Relaxed structures from a DFT study of Hf on C's site in C (Fd-3m)

They can include metastable forms and reference structures, such as a clean host or a free molecule. Learned potentials proposed many of the starting structures, and made any amorphous part.

A periodic cell (C127Hf), relaxed in r2SCAN:
128
Lattice="7.1195 -7.1195 0 7.1195 0 7.1195 0 -7.1195 7.1195" pbc="T T T"
C 4.856 -3.981 1.319
C 3.134 -2.257 1.315
C 1.514 -0.618 1.48
C 6.452 -5.565 1.569
C 7.581 -8.496 2.241
C 3.984 -4.9 2.217
C 2.22 -3.131 2.212
C 5.729 -6.658 2.267
C 6.673 -7.57 3.112
C 4.855 -5.8 3.137
C 8.45 -5.796 3.11
C 3.107 -4.014 3.1
C 6.676 -3.981 3.137
C 1.325 -2.255 3.121
C 4.89 -2.233 3.099
C 3.134 -0.449 3.122
C 7.562 -10.243 3.989
C 5.781 -8.465 3.994
C 9.34 -8.466 3.996
C 3.998 -6.683 3.993
C 7.56 -6.684 3.998
C 2.223 -4.903 3.981
C 5.774 -4.901 4.005
C 3.997 -3.125 3.99
C 6.675 -2.271 4.846
C 4.856 -0.454 4.846
C 6.673 -9.355 4.882
C 4.894 -7.575 4.882
C 8.451 -7.575 4.884
C 3.141 -5.801 4.852
C 6.671 -5.794 4.886
C 10.23 -5.797 4.882
C 1.33 -3.99 4.855
C 4.891 -4.018 4.883
C 8.451 -4.017 4.882
C 3.107 -2.234 4.88
C 7.595 -11.988 5.733
C 2.272 -6.664 5.729
C 5.782 -10.246 5.774
C 9.343 -10.236 5.768
C 4.006 -8.466 5.771
C 7.56 -8.464 5.772
C 11.104 -8.471 5.766
C 5.782 -6.686 5.773
C 9.337 -6.685 5.772
C 4.011 -4.903 5.768
C 7.56 -4.907 5.773
C 5.774 -3.14 5.767
C 6.452 -0.706 6.432
C 1.561 -5.606 6.473
C 6.679 -11.126 6.67
C 4.894 -9.356 6.662
C 8.452 -9.351 6.66
C 3.126 -7.575 6.66
C 6.672 -7.576 6.662
C 10.225 -7.577 6.66
C 4.897 -5.795 6.661
C 8.45 -5.796 6.662
C 12.001 -5.804 6.669
C 3.142 -3.987 6.667
C 6.67 -4.021 6.66
C 10.231 -4.017 6.663
C 4.855 -2.272 6.665
C 8.451 -2.247 6.66
Hf 7.459 -13.764 7.514
C 9.391 -11.982 7.531
C 11.117 -10.247 7.548
C 12.848 -8.521 7.524
C 7.559 -3.132 7.549
C 5.732 -11.976 7.586
C 3.995 -10.241 7.554
C 7.562 -10.238 7.554
C 2.258 -8.499 7.567
C 5.782 -8.464 7.551
C 9.338 -8.464 7.552
C 4.008 -6.685 7.551
C 7.56 -6.686 7.551
C 11.111 -6.687 7.553
C 5.782 -4.907 7.552
C 9.337 -4.907 7.551
C 8.451 -11.126 8.44
C 6.671 -9.35 8.443
C 10.23 -9.355 8.44
C 4.896 -7.576 8.441
C 8.45 -7.575 8.441
C 12.001 -7.571 8.437
C 3.126 -5.794 8.441
C 6.672 -5.796 8.441
C 10.225 -5.794 8.443
C 4.894 -4.017 8.441
C 8.451 -4.019 8.44
C 6.672 -2.247 8.436
C 11.125 -12.025 9.332
C 5.774 -10.231 9.336
C 9.341 -10.243 9.332
C 12.9 -10.248 9.331
C 4.006 -8.466 9.332
C 7.561 -8.464 9.33
C 11.118 -8.466 9.331
C 5.782 -6.685 9.329
C 9.338 -6.687 9.33
C 7.559 -4.907 9.329
C 9.378 -13.823 9.363
C 7.54 -11.975 9.384
C 10.233 -11.136 10.221
C 8.451 -9.355 10.22
C 12.013 -9.355 10.221
C 6.671 -7.577 10.216
C 10.231 -7.575 10.22
C 4.894 -5.797 10.221
C 8.452 -5.796 10.216
C 6.673 -4.017 10.221
C 11.115 -13.807 11.107
C 9.34 -12.025 11.114
C 12.901 -12.027 11.111
C 7.557 -10.245 11.111
C 11.121 -10.246 11.112
C 5.774 -8.47 11.097
C 9.34 -8.466 11.109
C 7.561 -6.689 11.104
C 12.014 -11.138 12.004
C 10.233 -9.356 12.002
C 8.45 -7.574 11.992
C 6.678 -5.805 11.992
C 12.852 -13.841 12.842
C 7.54 -8.519 12.841
C 11.119 -12.027 12.892
C 9.341 -10.25 12.89

A periodic cell (C127Hf), relaxed in r2SCAN:
128
Lattice="7.1195 -7.1195 0 7.1195 0 7.1195 0 -7.1195 7.1195" pbc="T T T"
Hf 7.287 -6.907 0.694
C 4.845 -3.941 1.323
C 3.146 -2.242 1.324
C 6.461 -5.455 1.532
C 1.631 -0.616 1.522
C 3.975 -4.864 2.225
C 2.224 -3.111 2.225
C 7.622 -8.483 2.269
C 5.721 -6.59 2.27
C 6.683 -7.526 3.122
C 4.847 -5.752 3.147
C 8.448 -5.763 3.114
C 3.098 -3.99 3.118
C 6.67 -3.943 3.149
C 1.339 -2.239 3.144
C 4.886 -2.203 3.109
C 3.147 -0.418 3.147
C 7.558 -10.226 4.012
C 5.779 -8.428 3.995
C 9.344 -8.439 4.016
C 3.981 -6.649 4.012
C 7.561 -6.646 4.007
C 2.207 -4.881 4.008
C 5.767 -4.864 4.017
C 3.99 -3.098 4.003
C 6.67 -2.242 4.849
C 4.845 -0.417 4.847
C 6.669 -9.321 4.888
C 4.889 -7.54 4.888
C 8.449 -7.544 4.895
C 3.103 -5.776 4.893
C 6.665 -5.759 4.895
C 10.225 -5.762 4.888
C 1.313 -3.988 4.894
C 4.877 -3.99 4.896
C 8.447 -3.982 4.888
C 3.099 -2.213 4.896
C 7.552 -11.995 5.78
C 5.775 -10.207 5.776
C 9.327 -10.222 5.787
C 4.002 -8.432 5.776
C 7.555 -8.432 5.78
C 11.095 -8.439 5.769
C 2.217 -6.656 5.78
C 5.776 -6.653 5.78
C 9.333 -6.651 5.779
C 3.987 -4.88 5.786
C 7.556 -4.873 5.779
C 5.767 -3.111 5.77
C 6.462 -0.625 6.361
C 1.387 -5.713 6.617
C 6.659 -11.09 6.671
C 4.889 -9.32 6.666
C 8.444 -9.323 6.671
C 3.121 -7.551 6.67
C 6.667 -7.542 6.669
C 10.218 -7.544 6.665
C 4.887 -5.765 6.671
C 8.445 -5.763 6.668
C 11.998 -5.761 6.668
C 3.103 -3.988 6.682
C 6.665 -3.989 6.665
C 10.226 -3.982 6.667
C 4.848 -2.241 6.658
C 8.448 -2.209 6.668
C 12.841 -8.485 7.495
C 9.335 -11.994 7.561
C 5.718 -11.916 7.577
C 3.994 -10.212 7.56
C 7.552 -10.207 7.561
C 11.101 -10.225 7.555
C 2.291 -8.485 7.578
C 5.777 -8.431 7.557
C 9.332 -8.432 7.558
C 4.002 -6.655 7.561
C 7.555 -6.652 7.558
C 11.104 -6.646 7.551
C 5.776 -4.875 7.558
C 9.333 -4.873 7.557
C 7.562 -3.102 7.551
C 6.665 -9.317 8.45
C 10.226 -9.321 8.446
C 4.893 -7.544 8.45
C 8.445 -7.542 8.448
C 11.99 -7.526 8.431
C 6.667 -5.763 8.447
C 10.218 -5.759 8.449
C 4.888 -3.982 8.445
C 8.449 -3.989 8.449
C 6.683 -2.217 8.432
C 8.444 -11.091 8.455
C 3.121 -5.765 8.456
C 11.121 -11.99 9.337
C 5.768 -10.196 9.344
C 9.336 -10.206 9.338
C 12.898 -10.209 9.334
C 4.011 -8.439 9.345
C 7.555 -8.431 9.336
C 11.117 -8.428 9.334
C 5.777 -6.652 9.337
C 9.332 -6.652 9.338
C 7.555 -4.875 9.337
C 9.409 -13.791 9.391
C 7.539 -11.921 9.391
C 10.229 -11.099 10.225
C 8.447 -9.32 10.226
C 12.012 -9.316 10.221
C 6.665 -7.544 10.223
C 10.226 -7.54 10.227
C 4.889 -5.761 10.226
C 8.443 -5.766 10.229
C 6.669 -3.982 10.227
C 11.114 -13.774 11.117
C 9.337 -11.989 11.119
C 12.895 -11.99 11.112
C 7.553 -10.211 11.117
C 11.117 -10.209 11.114
C 5.768 -8.438 11.102
C 9.337 -8.432 11.112
C 7.552 -6.656 11.113
C 12.008 -11.099 12.005
C 10.229 -9.32 12.005
C 8.445 -7.549 11.997
C 6.659 -5.765 11.995
C 12.838 -13.789 12.823
C 7.54 -8.485 12.827
C 11.112 -11.989 12.895
C 9.337 -10.213 12.895

A periodic cell (C127Hf, charge +2), relaxed in HSE06:
128
Lattice="7.1195 -7.1195 0 7.1195 0 7.1195 0 -7.1195 7.1195" pbc="T T T"
C 3.117 -2.229 1.327
C 4.847 -3.953 1.358
C 1.422 -0.52 1.404
C 6.474 -5.442 1.69
C 7.582 -8.475 2.242
C 3.985 -4.883 2.235
C 2.221 -3.116 2.222
C 5.777 -6.647 2.286
C 6.693 -7.563 3.135
C 8.472 -5.778 3.137
C 3.102 -4.001 3.117
C 1.333 -2.239 3.126
C 4.88 -2.217 3.104
C 3.116 -0.44 3.115
C 4.862 -5.76 3.154
C 6.66 -3.953 3.164
C 7.569 -10.238 4.006
C 5.792 -8.455 4.011
C 9.34 -8.454 4.003
C 4.01 -6.678 4.006
C 7.574 -6.669 4.016
C 2.226 -4.898 4.001
C 5.779 -4.884 4.029
C 3.997 -3.115 4.003
C 6.659 -2.277 4.84
C 4.847 -0.471 4.84
C 6.686 -9.345 4.898
C 4.905 -7.565 4.897
C 8.46 -7.565 4.898
C 3.137 -5.791 4.875
C 6.68 -5.784 4.903
C 10.244 -5.789 4.898
C 1.338 -3.996 4.883
C 4.885 -4.012 4.899
C 8.467 -4.01 4.897
C 3.102 -2.23 4.888
C 7.594 -12.001 5.771
C 5.79 -10.232 5.788
C 9.345 -10.233 5.786
C 4.015 -8.456 5.784
C 7.569 -8.453 5.787
C 11.104 -8.468 5.77
C 2.271 -6.673 5.759
C 5.79 -6.675 5.788
C 9.348 -6.675 5.785
C 4.009 -4.898 5.786
C 7.571 -4.899 5.786
C 5.778 -3.143 5.771
C 6.469 -0.807 6.33
C 1.517 -5.684 6.58
C 4.861 -2.268 6.648
C 6.69 -11.104 6.69
C 4.902 -9.342 6.676
C 8.461 -9.34 6.675
C 3.132 -7.568 6.671
C 6.681 -7.564 6.675
C 10.232 -7.57 6.67
C 4.902 -5.787 6.675
C 8.46 -5.787 6.675
C 12.003 -5.802 6.689
C 3.139 -3.986 6.678
C 6.679 -4.016 6.671
C 10.244 -4.01 6.676
C 8.472 -2.251 6.666
Hf 7.143 -13.712 7.471
C 12.894 -8.52 7.535
C 9.393 -11.985 7.562
C 5.746 -11.935 7.612
C 3.994 -10.221 7.562
C 7.575 -10.22 7.573
C 11.13 -10.238 7.565
C 2.241 -8.466 7.563
C 5.788 -8.45 7.564
C 9.349 -8.454 7.565
C 4.012 -6.675 7.563
C 7.569 -6.676 7.563
C 11.116 -6.678 7.565
C 5.79 -4.9 7.563
C 9.348 -4.898 7.563
C 7.574 -3.13 7.557
C 12.019 -7.553 8.439
C 8.477 -11.097 8.46
C 6.678 -9.334 8.456
C 10.25 -9.338 8.45
C 4.898 -7.563 8.451
C 8.461 -7.564 8.452
C 3.132 -5.782 8.456
C 6.681 -5.788 8.452
C 10.232 -5.783 8.457
C 4.905 -4.009 8.453
C 8.46 -4.011 8.452
C 6.692 -2.249 8.451
C 11.135 -12.015 9.344
C 9.366 -10.223 9.347
C 12.911 -10.243 9.343
C 7.571 -8.453 9.34
C 11.142 -8.455 9.343
C 3.998 -8.449 9.336
C 5.788 -6.676 9.338
C 9.349 -6.677 9.341
C 7.569 -4.9 9.34
C 9.36 -13.795 9.351
C 7.605 -11.936 9.422
C 5.774 -10.205 9.354
C 10.251 -11.124 10.235
C 8.469 -9.34 10.228
C 12.032 -9.346 10.233
C 6.678 -7.569 10.222
C 10.25 -7.563 10.226
C 4.902 -5.788 10.23
C 8.461 -5.788 10.227
C 6.686 -4.011 10.233
C 11.113 -13.794 11.108
C 9.361 -12.012 11.133
C 12.91 -12.02 11.121
C 7.586 -10.234 11.122
C 11.138 -10.236 11.124
C 5.773 -8.466 11.093
C 9.365 -8.459 11.112
C 7.575 -6.686 11.108
C 12.03 -11.129 12.017
C 10.251 -9.348 12.012
C 8.475 -7.571 11.987
C 6.69 -5.803 11.993
C 12.864 -13.846 12.822
C 7.604 -8.536 12.825
C 11.135 -12.016 12.903
C 9.361 -10.246 12.899

A periodic cell (C127Hf, charge +1, net moment 1 μB), relaxed in HSE06:
128
Lattice="7.1195 -7.1195 0 7.1195 0 7.1195 0 -7.1195 7.1195" pbc="T T T"
Hf 7.233 -6.859 0.636
C 4.864 -3.965 1.337
C 3.153 -2.256 1.324
C 1.593 -0.597 1.475
C 6.458 -5.447 1.61
C 7.614 -8.486 2.25
C 3.987 -4.883 2.23
C 2.234 -3.124 2.221
C 5.735 -6.621 2.29
C 6.694 -7.545 3.127
C 8.469 -5.782 3.126
C 3.108 -4.006 3.118
C 1.347 -2.247 3.132
C 4.896 -2.221 3.107
C 3.152 -0.44 3.139
C 4.854 -5.766 3.156
C 6.677 -3.959 3.156
C 7.57 -10.238 4.003
C 9.354 -8.456 4.009
C 5.793 -8.449 3.998
C 3.995 -6.673 4.014
C 7.576 -6.665 4.013
C 2.222 -4.899 4.004
C 5.779 -4.884 4.024
C 4.003 -3.116 4.002
C 6.678 -2.272 4.843
C 6.686 -9.34 4.888
C 4.904 -7.562 4.89
C 8.464 -7.564 4.895
C 3.118 -5.794 4.891
C 6.679 -5.78 4.899
C 10.247 -5.786 4.892
C 1.332 -3.999 4.884
C 4.887 -4.012 4.898
C 8.467 -4.007 4.891
C 3.109 -2.232 4.891
C 4.865 -0.452 4.851
C 7.574 -12.003 5.768
C 5.792 -10.227 5.778
C 9.342 -10.239 5.784
C 4.018 -8.454 5.776
C 7.57 -8.451 5.782
C 11.108 -8.463 5.768
C 2.237 -6.677 5.775
C 5.79 -6.674 5.783
C 9.35 -6.672 5.78
C 4.001 -4.902 5.787
C 7.572 -4.896 5.781
C 5.78 -3.138 5.769
C 6.467 -0.722 6.337
C 1.414 -5.718 6.605
C 6.684 -11.106 6.671
C 4.906 -9.341 6.668
C 8.46 -9.342 6.671
C 3.136 -7.571 6.668
C 6.682 -7.563 6.671
C 10.233 -7.567 6.665
C 4.901 -5.787 6.672
C 8.462 -5.785 6.67
C 12.019 -5.791 6.676
C 3.119 -4.005 6.679
C 6.68 -4.014 6.665
C 10.247 -4.008 6.67
C 4.855 -2.27 6.652
C 8.471 -2.243 6.665
C 12.857 -8.523 7.507
C 7.577 -3.128 7.55
C 9.357 -12.008 7.561
C 5.754 -11.946 7.577
C 4.012 -10.234 7.559
C 7.571 -10.225 7.564
C 11.116 -10.248 7.558
C 2.294 -8.499 7.567
C 5.792 -8.451 7.559
C 9.348 -8.453 7.559
C 4.016 -6.676 7.561
C 7.57 -6.674 7.559
C 11.117 -6.67 7.555
C 5.791 -4.898 7.559
C 9.35 -4.896 7.557
C 10.243 -9.341 8.446
C 4.906 -7.565 8.45
C 8.461 -7.564 8.448
C 12.004 -7.549 8.434
C 6.682 -5.786 8.448
C 4.904 -4.006 8.446
C 8.464 -4.011 8.449
C 6.694 -2.242 8.43
C 8.466 -11.107 8.456
C 6.68 -9.337 8.451
C 3.136 -5.784 8.454
C 10.234 -5.78 8.452
C 11.137 -12.012 9.338
C 5.782 -10.214 9.348
C 9.357 -10.226 9.34
C 12.913 -10.233 9.334
C 4.018 -8.457 9.341
C 7.571 -8.453 9.337
C 11.134 -8.452 9.337
C 5.792 -6.675 9.336
C 9.348 -6.675 9.337
C 7.57 -4.897 9.336
C 9.412 -13.804 9.38
C 7.578 -11.937 9.407
C 10.249 -11.121 10.228
C 8.466 -9.341 10.226
C 12.029 -9.339 10.223
C 6.681 -7.567 10.222
C 10.243 -7.561 10.226
C 4.906 -5.783 10.226
C 8.46 -5.786 10.227
C 6.685 -4.004 10.225
C 11.132 -13.794 11.118
C 9.359 -12.011 11.125
C 12.912 -12.012 11.112
C 7.577 -10.235 11.118
C 11.136 -10.232 11.117
C 5.783 -8.463 11.099
C 9.357 -8.456 11.111
C 7.571 -6.68 11.11
C 12.028 -11.122 12.007
C 10.248 -9.344 12.006
C 8.466 -7.572 11.992
C 6.684 -5.787 11.991
C 12.876 -13.813 12.832
C 7.579 -8.524 12.821
C 11.136 -12.013 12.897
C 9.36 -10.242 12.895

A periodic cell (C127Hf), relaxed in HSE06:
128
Lattice="7.1195 -7.1195 0 7.1195 0 7.1195 0 -7.1195 7.1195" pbc="T T T"
C 3.103 -2.227 1.344
C 4.847 -3.972 1.367
C 1.387 -0.503 1.406
C 6.461 -5.588 1.665
C 7.552 -8.459 2.244
C 2.207 -3.112 2.239
C 5.718 -6.662 2.322
C 3.975 -4.894 2.256
C 6.659 -7.568 3.149
C 8.444 -5.784 3.148
C 3.098 -4.001 3.129
C 1.313 -2.226 3.131
C 4.877 -2.223 3.129
C 3.103 -0.438 3.132
C 4.845 -5.797 3.178
C 6.67 -3.971 3.177
C 7.558 -10.227 4.013
C 5.775 -8.463 4.032
C 9.327 -8.452 4.017
C 3.994 -6.679 4.027
C 7.552 -6.678 4.032
C 2.224 -4.894 4.009
C 5.768 -4.895 4.043
C 3.99 -3.116 4.022
C 6.669 -9.351 4.918
C 4.889 -7.573 4.918
C 8.444 -7.568 4.916
C 3.146 -5.796 4.878
C 6.665 -5.789 4.922
C 10.226 -5.793 4.918
C 1.339 -3.975 4.881
C 4.886 -4.01 4.917
C 8.447 -4.013 4.919
C 6.67 -2.27 4.877
C 3.099 -2.224 4.907
C 4.848 -0.462 4.878
C 7.622 -11.97 5.755
C 5.779 -10.244 5.811
C 9.344 -10.222 5.8
C 4.002 -8.463 5.807
C 7.555 -8.459 5.807
C 11.095 -8.47 5.8
C 2.291 -6.661 5.754
C 5.777 -6.681 5.808
C 9.332 -6.681 5.807
C 4.011 -4.894 5.8
C 7.555 -4.902 5.808
C 5.768 -3.136 5.801
C 1.631 -5.597 6.503
C 6.462 -0.758 6.495
C 6.683 -11.117 6.713
C 4.889 -9.351 6.699
C 8.449 -9.344 6.695
C 3.121 -7.568 6.688
C 6.667 -7.57 6.697
C 10.218 -7.574 6.695
C 4.893 -5.789 6.695
C 8.445 -5.791 6.697
C 11.99 -5.807 6.713
C 3.147 -3.972 6.701
C 6.665 -4.016 6.695
C 10.226 -4.012 6.699
C 4.845 -2.272 6.703
C 8.445 -2.242 6.69
Hf 7.287 -13.545 7.332
C 5.721 -11.969 7.649
C 9.409 -11.967 7.567
C 3.981 -10.227 7.59
C 7.561 -10.232 7.593
C 11.114 -10.241 7.585
C 2.217 -8.459 7.583
C 5.776 -8.459 7.586
C 9.333 -8.46 7.588
C 12.838 -8.535 7.569
C 4.002 -6.678 7.584
C 7.555 -6.681 7.587
C 11.104 -6.688 7.593
C 5.777 -4.902 7.587
C 9.332 -4.901 7.587
C 7.552 -3.126 7.583
C 8.448 -11.125 8.476
C 10.225 -9.351 8.477
C 6.665 -9.344 8.48
C 4.887 -7.568 8.473
C 8.445 -7.571 8.476
C 11.998 -7.571 8.477
C 3.121 -5.783 8.474
C 6.667 -5.791 8.476
C 10.218 -5.79 8.479
C 4.889 -4.013 8.478
C 8.443 -4.01 8.473
C 6.659 -2.244 8.474
C 9.335 -13.797 9.364
C 7.539 -11.967 9.438
C 11.121 -12.021 9.369
C 5.767 -10.222 9.375
C 9.337 -10.239 9.369
C 12.895 -10.246 9.368
C 3.987 -8.453 9.358
C 7.556 -8.46 9.366
C 11.112 -8.464 9.369
C 5.776 -6.681 9.364
C 9.333 -6.682 9.365
C 7.555 -4.902 9.364
C 6.665 -7.574 10.25
C 8.449 -5.79 10.249
C 10.229 -11.133 10.259
C 8.447 -9.351 10.257
C 12.008 -9.354 10.259
C 10.226 -7.572 10.257
C 4.888 -5.793 10.257
C 6.669 -4.012 10.257
C 11.101 -13.803 11.133
C 12.898 -12.025 11.15
C 7.553 -10.241 11.147
C 11.117 -10.244 11.149
C 5.767 -8.469 11.128
C 9.337 -8.463 11.145
C 7.562 -6.688 11.137
C 9.336 -12.021 11.152
C 12.012 -11.137 12.043
C 10.229 -9.354 12.038
C 8.448 -7.57 12.03
C 6.683 -5.807 12.022
C 12.841 -13.863 12.874
C 11.117 -12.024 12.93
C 9.337 -10.246 12.927
C 7.54 -8.531 12.874

A periodic cell (C127Hf, charge -1, net moment 1 μB), relaxed in HSE06:
128
Lattice="7.1195 -7.1195 0 7.1195 0 7.1195 0 -7.1195 7.1195" pbc="T T T"
C 4.857 -3.968 1.328
C 3.148 -2.252 1.325
C 1.555 -0.631 1.516
C 6.448 -5.551 1.56
C 7.594 -8.485 2.249
C 3.988 -4.889 2.228
C 2.227 -3.121 2.224
C 5.731 -6.643 2.268
C 6.682 -7.554 3.11
C 4.859 -5.79 3.143
C 8.454 -5.79 3.111
C 3.11 -4.005 3.113
C 6.685 -3.975 3.141
C 1.328 -2.247 3.132
C 4.898 -2.223 3.111
C 3.148 -0.437 3.137
C 7.568 -10.234 4.002
C 5.787 -8.452 4.001
C 9.346 -8.456 4.007
C 4.003 -6.671 4.004
C 7.565 -6.673 4
C 2.227 -4.893 3.998
C 5.78 -4.891 4.011
C 4.003 -3.115 4.002
C 6.677 -9.344 4.891
C 4.9 -7.565 4.89
C 8.456 -7.565 4.892
C 3.148 -5.793 4.867
C 6.677 -5.784 4.892
C 10.235 -5.785 4.891
C 1.328 -3.983 4.873
C 4.899 -4.008 4.894
C 8.457 -4.005 4.892
C 6.684 -2.255 4.864
C 3.11 -2.225 4.892
C 4.859 -0.44 4.861
C 2.278 -6.651 5.745
C 7.594 -11.984 5.755
C 5.787 -10.234 5.785
C 9.347 -10.228 5.781
C 4.013 -8.454 5.782
C 7.565 -8.454 5.782
C 11.107 -8.461 5.777
C 5.789 -6.675 5.781
C 9.341 -6.674 5.781
C 4.017 -4.892 5.779
C 7.565 -4.896 5.782
C 5.779 -3.127 5.778
C 6.446 -0.682 6.445
C 1.558 -5.597 6.487
C 6.68 -11.121 6.683
C 4.899 -9.345 6.672
C 8.456 -9.343 6.672
C 3.136 -7.565 6.673
C 6.678 -7.565 6.671
C 10.228 -7.566 6.67
C 4.904 -5.784 6.671
C 8.455 -5.785 6.671
C 12.002 -5.789 6.679
C 3.149 -3.978 6.68
C 6.677 -4.008 6.671
C 10.235 -4.004 6.673
C 4.856 -2.262 6.677
C 8.457 -2.229 6.677
C 9.4 -11.973 7.539
C 12.846 -8.509 7.53
Hf 7.5 -13.791 7.559
C 5.727 -11.961 7.595
C 4.002 -10.231 7.567
C 7.565 -10.232 7.564
C 11.122 -10.237 7.558
C 2.28 -8.496 7.586
C 5.788 -8.454 7.562
C 9.341 -8.455 7.563
C 4.017 -6.675 7.562
C 7.565 -6.675 7.562
C 11.113 -6.675 7.562
C 5.788 -4.896 7.562
C 9.341 -4.895 7.562
C 7.565 -3.117 7.56
C 8.457 -11.121 8.447
C 12.002 -7.561 8.446
C 6.68 -2.229 8.442
C 6.677 -9.342 8.454
C 10.235 -9.346 8.452
C 4.904 -7.565 8.453
C 8.455 -7.565 8.453
C 3.136 -5.785 8.452
C 6.678 -5.785 8.453
C 10.228 -5.783 8.454
C 4.899 -4.005 8.452
C 8.456 -4.007 8.452
C 11.133 -12.015 9.342
C 5.779 -10.223 9.346
C 9.344 -10.234 9.341
C 12.907 -10.235 9.34
C 4.017 -8.457 9.345
C 7.565 -8.454 9.343
C 11.121 -8.454 9.341
C 5.789 -6.675 9.343
C 9.341 -6.675 9.343
C 7.565 -4.896 9.343
C 9.397 -13.818 9.379
C 7.543 -11.972 9.381
C 10.237 -11.126 10.231
C 8.456 -9.344 10.233
C 12.018 -9.343 10.23
C 6.677 -7.566 10.232
C 10.235 -7.565 10.233
C 4.9 -5.785 10.234
C 8.456 -5.785 10.233
C 6.677 -4.006 10.233
C 11.122 -13.798 11.121
C 9.344 -12.015 11.122
C 12.907 -12.017 11.124
C 7.561 -10.235 11.122
C 11.126 -10.235 11.122
C 5.78 -8.458 11.113
C 9.344 -8.454 11.123
C 7.565 -6.677 11.124
C 12.018 -11.127 12.014
C 10.237 -9.344 12.013
C 8.454 -7.559 12.013
C 6.682 -5.796 12.015
C 12.849 -13.827 12.857
C 11.121 -12.015 12.903
C 9.344 -10.236 12.903
C 7.543 -8.498 12.863

A periodic cell (C127Hf, charge -2, net moment 2 μB), relaxed in HSE06:
128
Lattice="7.1195 -7.1195 0 7.1195 0 7.1195 0 -7.1195 7.1195" pbc="T T T"
C 4.867 -3.975 1.323
C 3.146 -2.254 1.323
C 6.462 -5.575 1.545
C 1.554 -0.663 1.553
C 3.995 -4.891 2.227
C 2.228 -3.124 2.226
C 7.596 -8.501 2.27
C 5.74 -6.646 2.265
C 6.682 -7.558 3.115
C 4.866 -5.794 3.145
C 8.45 -5.791 3.116
C 3.115 -4.007 3.11
C 6.686 -3.976 3.143
C 1.327 -2.255 3.143
C 4.899 -2.223 3.11
C 3.147 -0.436 3.143
C 7.568 -10.234 4.002
C 5.784 -8.453 4.004
C 9.347 -8.458 4.013
C 4.004 -6.67 4.002
C 7.564 -6.675 4.003
C 2.228 -4.891 3.992
C 5.78 -4.892 4.012
C 4.006 -3.115 4.003
C 6.674 -9.345 4.893
C 4.895 -7.566 4.892
C 8.456 -7.565 4.895
C 3.147 -5.795 4.862
C 6.676 -5.784 4.894
C 10.235 -5.784 4.892
C 1.326 -3.975 4.862
C 4.899 -4.007 4.895
C 8.456 -4.004 4.891
C 6.686 -2.255 4.862
C 3.115 -2.223 4.895
C 4.866 -0.436 4.86
C 7.596 -11.969 5.735
C 2.267 -6.645 5.736
C 5.784 -10.234 5.785
C 9.347 -10.225 5.779
C 4.004 -8.454 5.784
C 7.563 -8.454 5.784
C 11.115 -8.459 5.778
C 5.784 -6.675 5.783
C 9.344 -6.675 5.784
C 4.014 -4.891 5.779
C 7.564 -4.895 5.783
C 5.78 -3.124 5.779
C 1.554 -5.568 6.452
C 6.462 -0.655 6.459
C 6.684 -11.125 6.678
C 4.894 -9.345 6.672
C 8.456 -9.343 6.672
C 3.117 -7.559 6.678
C 6.675 -7.565 6.672
C 10.235 -7.565 6.672
C 4.897 -5.784 6.672
C 8.456 -5.784 6.672
C 12.015 -5.793 6.679
C 3.146 -3.976 6.682
C 6.675 -4.006 6.672
C 10.236 -4.004 6.672
C 4.867 -2.256 6.682
C 8.45 -2.226 6.678
C 9.384 -11.972 7.533
C 12.861 -8.494 7.534
Hf 7.575 -13.793 7.561
C 5.742 -11.975 7.591
C 4.004 -10.235 7.567
C 7.563 -10.235 7.563
C 11.123 -10.234 7.557
C 2.265 -8.498 7.592
C 5.784 -8.455 7.562
C 9.343 -8.454 7.562
C 4.003 -6.675 7.562
C 7.564 -6.675 7.562
C 11.123 -6.675 7.562
C 5.784 -4.895 7.562
C 9.343 -4.896 7.562
C 7.564 -3.115 7.562
C 8.45 -11.123 8.446
C 12.015 -7.557 8.445
C 3.117 -5.791 8.447
C 6.683 -2.225 8.446
C 6.675 -9.344 8.453
C 10.236 -9.346 8.452
C 4.897 -7.565 8.452
C 8.456 -7.565 8.453
C 6.674 -5.785 8.452
C 10.234 -5.784 8.452
C 4.894 -4.004 8.453
C 8.456 -4.006 8.452
C 11.124 -12.015 9.341
C 5.78 -10.226 9.345
C 9.34 -10.234 9.34
C 12.904 -10.235 9.34
C 4.014 -8.458 9.346
C 7.564 -8.455 9.341
C 11.121 -8.452 9.339
C 5.784 -6.675 9.341
C 9.343 -6.675 9.341
C 7.563 -4.896 9.341
C 9.387 -13.824 9.389
C 7.537 -11.975 9.383
C 10.233 -11.126 10.23
C 8.456 -9.346 10.233
C 12.015 -9.343 10.23
C 6.675 -7.565 10.23
C 10.235 -7.565 10.232
C 4.895 -5.784 10.232
C 8.456 -5.784 10.23
C 6.674 -4.005 10.231
C 11.123 -13.799 11.122
C 9.341 -12.015 11.123
C 12.903 -12.016 11.12
C 7.559 -10.235 11.122
C 11.123 -10.234 11.122
C 5.78 -8.458 11.112
C 9.341 -8.454 11.121
C 7.564 -6.675 11.121
C 12.015 -11.126 12.014
C 10.233 -9.343 12.013
C 8.451 -7.559 12.009
C 6.683 -5.791 12.009
C 12.859 -13.823 12.859
C 11.121 -12.017 12.904
C 9.34 -10.235 12.904
C 7.537 -8.494 12.861
